Computed properties of Hg2Zn2SeSTe2 (P3m1)

This crystal was built from HgZnSeTe (P3m1; itself made from ZnTe by substitution) by making a 1 + 1 superlattice of Se and S (0001) planes (on the ordered crystal's own axes).

Method
We optimised the atoms and lattice with plane-wave PBEsol in VASP, keeping the symmetry. For comparison we relaxed it with the machine-learned potential SevenNet-0.

Computing times, on virtual CPUs of a shared server
Method | k-points | One run
PBEsol (VASP) | 7×7×2 | 2.2 min on 1 CPU
SevenNet-0 | n/a | under 1 s on 1 CPU
One run is the wall time to compute the 8-atom cell from scratch, at fixed geometry with those k-points, plus any analysis of its bands, orbitals and charges, which differs between methods.

The formation energy's elemental references include the S8 molecule.

Structure
data_Hg2Zn2SeSTe2
_symmetry_space_group_name_H-M 'P3m1'
_symmetry_Int_Tables_number 156
_cell_length_a 4.268
_cell_length_b 4.268
_cell_length_c 13.95
_cell_angle_alpha 90
_cell_angle_beta 90
_cell_angle_gamma 120
loop_
_atom_site_label
_atom_site_fract_x
_atom_site_fract_y
_atom_site_fract_z
Zn1 0.3333 0.6667 0.0136
Zn2 0.3333 0.6667 0.5032
S1 0.3333 0.6667 0.1795
Se1 0.3333 0.6667 0.6778
Te1 0.6667 0.3333 0.4392
Te2 0.6667 0.3333 0.9485
Hg1 0.6667 0.3333 0.2388
Hg2 0.6667 0.3333 0.7493

Stability
At 0 K, SevenNet-0 finds no imaginary vibration in a supercell of 32 atoms.

Properties
Method | Formation energy (eV/atom) | Volume per atom (Å³) | Bulk modulus (GPa)
PBEsol | −0.320 | 27.50 | n/a
SevenNet-0 | −0.367 | 29.33 | 43

It has no band gap in PBEsol. mBJ in the program VASP has no result, as it failed a test of convergence.